Trigonal Cs2HfZrBr6 from first principles

Cs2HfZrBr6 was built from CsTiBr3 (P63/mmc) by replacing 50% of the Ti by Hf in an ordered pattern, then replacing Ti by Zr.

Method
The geometry is from PBEsol (VASP, 500 eV cutoff) under symmetry constraints. Single-point runs followed with r2SCAN (VASP). Values from the machine-learned potential PET-OMat-S follow a separate relaxation.

Computing times, on virtual CPUs of a shared server
Method | k-points | One run
PBEsol (VASP) | 5×5×5 | 1.9 min on 2 CPUs
r2SCAN (VASP) | 5×5×5 | 5.6 min on 2 CPUs
PET-OMat-S | n/a | under 1 s on 1 CPU
One run is the wall time to compute the 10-atom cell from scratch, at fixed geometry with those k-points, plus any analysis of its bands, orbitals and charges, which differs between methods.

The density of states is a broadened average over interpolated bands, and can be 20% or more from the value at the Fermi level itself. The formation energy's elemental references include the Br2 molecule.

Structure
{"space_group": "P-3m1 (No. 164)", "abc_angstrom": [7.94, 7.94, 5.751], "angles": [90, 90, 120], "sites": [["Hf", "1a", 0, 0, 0], ["Zr", "1b", 0, 0, 0.5], ["Br", "6i", 0.1706, 0.3412, 0.2441], ["Cs", "2d", 0.6667, 0.3333, 0.2542]]}

Properties
Property | Method and value
Formation energy (eV/atom) | PBEsol gives −1.510, PET-OMat-S gives −1.473
Volume per atom (Å³) | PBEsol gives 31.40, PET-OMat-S gives 34.98
Bulk modulus (GPa) | PET-OMat-S gives 15
Density of states at E_F (states/eV per atom) | PBEsol gives 0.57, r2SCAN gives 0.49
Highest phonon at Γ (cm⁻¹) | PET-OMat-S gives 192

It has no band gap in PBEsol, and the states at the Fermi level are mainly Zr d and Hf d.

Stability
At 0 K, local-orbital RPBE in the program SIESTA finds a vibration that is very soft or unstable.